Relaxed structures: Pb2BiTaO6

In Pb2BiTaO6, every Pb atom was replaced by Ca, Sr or Sn. Each began in the structure of Pb2BiTaO6, and the atoms and the lattice relaxed within its symmetry.

Ca2BiTaO6 (I4/m), held on the lattice of Pb2BiTaO6, relaxed in LDA:
{"group": "I4/m", "cell": {"a": 5.813, "c": 8.527}, "sites": [["Bi", "2b", 0, 0, 0.5], ["Ca", "4d", 0, 0.5, 0.25], ["O", "4e", 0, 0, 0.2321], ["O", "8h", 0.1409, 0.6871, 0], ["Ta", "2a", 0, 0, 0]]}
